Relaxed structures: Mo3VSe4Te4

A uniaxial stress strained Mo3VSe4Te4 along [100]. Positive strain is tensile. Indices refer to the conventional cell of the ordered crystal (Cm). The atoms and the rest of the lattice relaxed, so that the only stress is the imposed one.

Mo3VSe4Te4 (Cm), relaxed in rev-vdW-DF2 (VASP):
{"group": "Cm", "cell": {"a": 27.225, "b": 3.429, "c": 5.948, "beta": 101.67}, "sites": [["Mo", "2a", 0.1282, 0.5, 0.2945], ["Mo", "2a", 0.3752, 0, 0.6941], ["Mo", "2a", 0.3754, 0.5, 0.2064], ["Se", "2a", 0.0681, 0.5, 0.9074], ["Se", "2a", 0.1859, 0, 0.5305], ["Se", "2a", 0.1879, 0.5, 0.0183], ["Se", "2a", 0.4361, 0.5, 0.5908], ["Te", "2a", 0.0599, 0, 0.4125], ["Te", "2a", 0.3041, 0.5, 0.468], ["Te", "2a", 0.3066, 0, 0.9692], ["Te", "2a", 0.4443, 0, 0.0951], ["V", "2a", 0.1283, 0, 0.8131]]}

Mo3VSe4Te4 (Cm), -0.5% uniaxial strain along [100], relaxed in r2SCAN+rVV10 (VASP):
{"group": "Cm", "cell": {"a": 27.492, "b": 3.435, "c": 5.961, "beta": 101.47}, "sites": [["Mo", "2a", 0.1282, 0.5, 0.2931], ["Mo", "2a", 0.3751, 0, 0.694], ["Mo", "2a", 0.3753, 0.5, 0.2064], ["Se", "2a", 0.0693, 0.5, 0.9087], ["Se", "2a", 0.1846, 0, 0.5289], ["Se", "2a", 0.187, 0.5, 0.0166], ["Se", "2a", 0.4347, 0.5, 0.5892], ["Te", "2a", 0.0612, 0, 0.414], ["Te", "2a", 0.3055, 0.5, 0.4699], ["Te", "2a", 0.3079, 0, 0.971], ["Te", "2a", 0.4429, 0, 0.0935], ["V", "2a", 0.1284, 0, 0.8148]]}

Mo3VSe4Te4 (Cm), -0.5% uniaxial strain along [100], relaxed in rev-vdW-DF2 (VASP):
{"group": "Cm", "cell": {"a": 27.088, "b": 3.431, "c": 5.951, "beta": 101.64}, "sites": [["Mo", "2a", 0.1281, 0.5, 0.2942], ["Mo", "2a", 0.3753, 0, 0.6942], ["Mo", "2a", 0.3755, 0.5, 0.2068], ["Se", "2a", 0.0678, 0.5, 0.9074], ["Se", "2a", 0.186, 0, 0.5301], ["Se", "2a", 0.1881, 0.5, 0.0178], ["Se", "2a", 0.4365, 0.5, 0.5908], ["Te", "2a", 0.0596, 0, 0.4125], ["Te", "2a", 0.3039, 0.5, 0.4685], ["Te", "2a", 0.3064, 0, 0.9696], ["Te", "2a", 0.4446, 0, 0.0952], ["V", "2a", 0.1282, 0, 0.8128]]}

Mo3VSe4Te4 (Cm), +0.5% uniaxial strain along [100], relaxed in r2SCAN+rVV10 (VASP):
{"group": "Cm", "cell": {"a": 27.768, "b": 3.433, "c": 5.956, "beta": 101.59}, "sites": [["Mo", "2a", 0.1284, 0.5, 0.293], ["Mo", "2a", 0.3748, 0, 0.6939], ["Mo", "2a", 0.3751, 0.5, 0.2063], ["Se", "2a", 0.0699, 0.5, 0.9081], ["Se", "2a", 0.1843, 0, 0.5295], ["Se", "2a", 0.1867, 0.5, 0.0173], ["Se", "2a", 0.4341, 0.5, 0.5898], ["Te", "2a", 0.0619, 0, 0.4133], ["Te", "2a", 0.3058, 0.5, 0.4691], ["Te", "2a", 0.3082, 0, 0.9703], ["Te", "2a", 0.4422, 0, 0.0942], ["V", "2a", 0.1286, 0, 0.8151]]}

Mo3VSe4Te4 (Cm), +0.5% uniaxial strain along [100], relaxed in rev-vdW-DF2 (VASP):
{"group": "Cm", "cell": {"a": 27.36, "b": 3.427, "c": 5.946, "beta": 101.7}, "sites": [["Mo", "2a", 0.1283, 0.5, 0.295], ["Mo", "2a", 0.3751, 0, 0.6937], ["Mo", "2a", 0.3753, 0.5, 0.206], ["Se", "2a", 0.0685, 0.5, 0.9076], ["Se", "2a", 0.1858, 0, 0.531], ["Se", "2a", 0.1878, 0.5, 0.0189], ["Se", "2a", 0.4358, 0.5, 0.5907], ["Te", "2a", 0.0602, 0, 0.4127], ["Te", "2a", 0.3043, 0.5, 0.4674], ["Te", "2a", 0.3067, 0, 0.9686], ["Te", "2a", 0.4439, 0, 0.095], ["V", "2a", 0.1285, 0, 0.8134]]}

Mo3VSe4Te4 (Cm), +1% uniaxial strain along [100], relaxed in r2SCAN+rVV10 (VASP):
{"group": "Cm", "cell": {"a": 27.906, "b": 3.432, "c": 5.954, "beta": 101.66}, "sites": [["Mo", "2a", 0.1284, 0.5, 0.2933], ["Mo", "2a", 0.3747, 0, 0.6936], ["Mo", "2a", 0.375, 0.5, 0.2059], ["Se", "2a", 0.0702, 0.5, 0.9081], ["Se", "2a", 0.1842, 0, 0.5302], ["Se", "2a", 0.1865, 0.5, 0.018], ["Se", "2a", 0.4337, 0.5, 0.5898], ["Te", "2a", 0.0622, 0, 0.4132], ["Te", "2a", 0.306, 0.5, 0.4684], ["Te", "2a", 0.3084, 0, 0.9695], ["Te", "2a", 0.4418, 0, 0.0943], ["V", "2a", 0.1287, 0, 0.8155]]}

Mo3VSe4Te4 (Cm), +1% uniaxial strain along [100], relaxed in rev-vdW-DF2 (VASP):
{"group": "Cm", "cell": {"a": 27.496, "b": 3.425, "c": 5.942, "beta": 101.74}, "sites": [["Mo", "2a", 0.1284, 0.5, 0.295], ["Mo", "2a", 0.3749, 0, 0.6937], ["Mo", "2a", 0.3751, 0.5, 0.2059], ["Se", "2a", 0.0688, 0.5, 0.9073], ["Se", "2a", 0.1857, 0, 0.5313], ["Se", "2a", 0.1877, 0.5, 0.0192], ["Se", "2a", 0.4354, 0.5, 0.5909], ["Te", "2a", 0.0606, 0, 0.4124], ["Te", "2a", 0.3045, 0.5, 0.4672], ["Te", "2a", 0.3068, 0, 0.9683], ["Te", "2a", 0.4435, 0, 0.0953], ["V", "2a", 0.1286, 0, 0.8135]]}

Mo3VSe4Te4 (Cm), +1% uniaxial strain along [100], other dimensions held, relaxed in r2SCAN+rVV10 (VASP):
{"group": "Cm", "cell": {"a": 27.906, "b": 3.434, "c": 5.961, "beta": 101.64}, "sites": [["Mo", "2a", 0.1285, 0.5, 0.2934], ["Mo", "2a", 0.3747, 0, 0.6936], ["Mo", "2a", 0.375, 0.5, 0.2059], ["Se", "2a", 0.0703, 0.5, 0.9084], ["Se", "2a", 0.1842, 0, 0.5301], ["Se", "2a", 0.1865, 0.5, 0.018], ["Se", "2a", 0.4337, 0.5, 0.5895], ["Te", "2a", 0.0623, 0, 0.4135], ["Te", "2a", 0.306, 0.5, 0.4685], ["Te", "2a", 0.3084, 0, 0.9696], ["Te", "2a", 0.4418, 0, 0.094], ["V", "2a", 0.1287, 0, 0.8155]]}

Mo3VSe4Te4 (Cm), +1% uniaxial strain along [100], other dimensions held, relaxed in rev-vdW-DF2 (VASP):
{"group": "Cm", "cell": {"a": 27.497, "b": 3.429, "c": 5.951, "beta": 101.78}, "sites": [["Mo", "2a", 0.1284, 0.5, 0.2948], ["Mo", "2a", 0.3749, 0, 0.6938], ["Mo", "2a", 0.3751, 0.5, 0.2061], ["Se", "2a", 0.0688, 0.5, 0.9072], ["Se", "2a", 0.1856, 0, 0.5312], ["Se", "2a", 0.1877, 0.5, 0.0191], ["Se", "2a", 0.4354, 0.5, 0.5911], ["Te", "2a", 0.0606, 0, 0.4122], ["Te", "2a", 0.3045, 0.5, 0.4671], ["Te", "2a", 0.3069, 0, 0.9684], ["Te", "2a", 0.4435, 0, 0.0955], ["V", "2a", 0.1286, 0, 0.8135]]}
